Relaxed structures: SrSc2In3

One point defect at a time was put into SrSc2In3: Sc vacancy; Sc-on-Sr antisite; Sc-on-In antisite (13-fold site). The perfect cell has 24 atoms. Its lattice was held, and the atoms relaxed.

SrSc2In3 (P4/mmm), relaxed in PBEsol:
{"group": "P4/mmm", "cell": {"a": 3.63, "c": 11.241}, "sites": [["In", "1d", 0.5, 0.5, 0.5], ["In", "2h", 0.5, 0.5, 0.2026], ["Sc", "2g", 0, 0, 0.3506], ["Sr", "1a", 0, 0, 0]]}

A neutral Sc vacancy in SrSc2In3 (P4/mmm), 24-atom cell, relaxed in r2SCAN:
{"group": "I4mm", "cell": {"a": 7.371, "c": 22.616}, "sites": [["In", "8c", 0.2181, 0.2181, 0.1074], ["In", "8c", 0.2267, 0.2267, 0.3974], ["In", "8c", 0.239, 0.239, 0.7477], ["Sc", "2a", 0, 0, 0.3061], ["Sc", "2a", 0, 0, 0.6659], ["Sc", "2a", 0, 0, 0.8338], ["Sc", "4b", 0, 0.5, 0.1775], ["Sc", "4b", 0, 0.5, 0.3245], ["Sr", "2a", 0, 0, 0.5099], ["Sr", "2a", 0, 0, 0.9884], ["Sr", "4b", 0, 0.5, 0.0034]]}

A neutral Sc vacancy in SrSc2In3 (P4/mmm), 24-atom cell, relaxed in PBEsol:
{"group": "I4mm", "cell": {"a": 7.26, "c": 22.481}, "sites": [["In", "8c", 0.2257, 0.2257, 0.1059], ["In", "8c", 0.2383, 0.2383, 0.246], ["In", "8c", 0.2496, 0.2496, 0.8986], ["Sc", "2a", 0, 0, 0.327], ["Sc", "2a", 0, 0, 0.6726], ["Sc", "2a", 0, 0, 0.8215], ["Sc", "4b", 0, 0.5, 0.1757], ["Sc", "4b", 0, 0.5, 0.3228], ["Sr", "2a", 0, 0, 0.5046], ["Sr", "2a", 0, 0, 0.996], ["Sr", "4b", 0, 0.5, 0.0023]]}

A neutral Sc-on-Sr antisite in SrSc2In3 (P4/mmm), 24-atom cell, relaxed in r2SCAN:
{"group": "I4/mmm", "cell": {"a": 7.371, "c": 22.616}, "sites": [["In", "8f", 0.25, 0.25, 0.25], ["In", "16m", 0.2337, 0.2337, 0.0979], ["Sc", "2a", 0, 0, 0], ["Sc", "4e", 0, 0, 0.1804], ["Sc", "4e", 0, 0, 0.3344], ["Sc", "8g", 0, 0.5, 0.1746], ["Sr", "2b", 0, 0, 0.5], ["Sr", "4c", 0, 0.5, 0]]}

A neutral Sc-on-Sr antisite in SrSc2In3 (P4/mmm), 24-atom cell, relaxed in PBEsol:
{"group": "I4/mmm", "cell": {"a": 7.26, "c": 22.481}, "sites": [["In", "8f", 0.25, 0.25, 0.25], ["In", "16m", 0.2347, 0.2347, 0.0974], ["Sc", "2a", 0, 0, 0], ["Sc", "4e", 0, 0, 0.1797], ["Sc", "4e", 0, 0, 0.3339], ["Sc", "8g", 0, 0.5, 0.1744], ["Sr", "2b", 0, 0, 0.5], ["Sr", "4c", 0, 0.5, 0]]}

A neutral Sc-on-In antisite (13-fold site) in SrSc2In3 (P4/mmm), 24-atom cell, relaxed in r2SCAN:
{"group": "I4mm", "cell": {"a": 7.371, "c": 22.616}, "sites": [["In", "2a", 0, 0, 0.0033], ["In", "2a", 0, 0, 0.1515], ["In", "2a", 0, 0, 0.492], ["In", "2a", 0, 0, 0.6458], ["In", "2a", 0, 0, 0.8525], ["In", "4b", 0, 0.5, 0.0018], ["In", "4b", 0, 0.5, 0.1472], ["In", "4b", 0, 0.5, 0.3523], ["Sc", "2a", 0, 0, 0.3537], ["Sc", "8c", 0.2473, 0.2473, 0.927], ["Sc", "8c", 0.2483, 0.2483, 0.5753], ["Sr", "8c", 0.2447, 0.2447, 0.7474]]}

A neutral Sc-on-In antisite (13-fold site) in SrSc2In3 (P4/mmm), 24-atom cell, relaxed in PBEsol:
{"group": "I4mm", "cell": {"a": 7.26, "c": 22.481}, "sites": [["In", "2a", 0, 0, 0.0025], ["In", "2a", 0, 0, 0.1518], ["In", "2a", 0, 0, 0.4933], ["In", "2a", 0, 0, 0.6462], ["In", "2a", 0, 0, 0.8526], ["In", "4b", 0, 0.5, 0.0015], ["In", "4b", 0, 0.5, 0.1476], ["In", "4b", 0, 0.5, 0.3518], ["Sc", "2a", 0, 0, 0.3528], ["Sc", "8c", 0.2487, 0.2487, 0.9267], ["Sc", "8c", 0.249, 0.249, 0.5752], ["Sr", "8c", 0.245, 0.245, 0.7478]]}
